CsScPBr (R3m)

This crystal was built from KScPBr (R3m; itself made from EuTe by substitution) by replacing K by Cs.

Structure relaxed by PBE in the program VASP. Also run on that structure: the hybrid HSE06 (VASP). Relaxed separately: the machine-learned potential MACE-MPA-0 and r2SCAN (VASP).

Computing times, on virtual CPUs of a shared server
Method | k-points | Work | Runs | Total CPU time
PBE (VASP) | 8×8×8 | 6 cells of 4 atoms, relaxed, some with phonons, elastic constants and permittivity | 154 | 8.2 h
r2SCAN (VASP) | 8×8×8 | 6 cells of 4 atoms, relaxed | 32 | 70 min
HSE06 (VASP) | 4×4×4 | 6 cells of 4 atoms, fixed geometry | 6 | 55 min
MACE-MPA-0 | n/a | 6 cells of 4 atoms, relaxed, some with phonons and elastic constants | 218 | 1.2 min
This crystal was computed as one of a series. A total includes any relaxation, mostly from another method's geometry, and further runs for band edges, spin states, other properties or references, whose cells and meshes can differ.

The formation energy's elemental references include the Br2 molecule and orthorhombic P.

The crystal is trigonal (R3m). Its primitive cell in extended XYZ format, in Å:
4
Lattice="2.038 3.5299 0 -2.038 3.5299 0 0 -2.3533 8.4262" pbc="T T T"
P 0 4.707 1.441
Cs 0 2.353 3.996
Sc 0 0 0.351
Br 0 0 6.852

At 0 K, PBE finds no imaginary vibration at the zone centre.

Property | Method and value
Band gap (eV) | PBE gives 1.80, HSE06 gives 2.62, r2SCAN gives 2.07
Formation energy (eV/atom) | PBE gives −1.241, MACE-MPA-0 gives −1.275, r2SCAN gives −1.471
Volume per atom (Å³) | PBE gives 30.31, MACE-MPA-0 gives 30.86, r2SCAN gives 29.91
Mean static permittivity | PBE gives 15.1
Bulk modulus (GPa) | PBE gives 31, MACE-MPA-0 gives 32
Harmonic-mean electron mass (m_e) | PBE gives 0.809
Mean electronic permittivity | PBE gives 6.15
Shear modulus (GPa) | PBE gives 16, MACE-MPA-0 gives 15
Debye temperature from elasticity (K) | PBE gives 213, MACE-MPA-0 gives 210
Highest TO phonon at Γ (cm⁻¹) | PBE gives 286, MACE-MPA-0 gives 265

In PBE the gap is nearly direct; the valence edge is mainly Sc d and P p; the conduction edge is mainly Sc d and Cs d.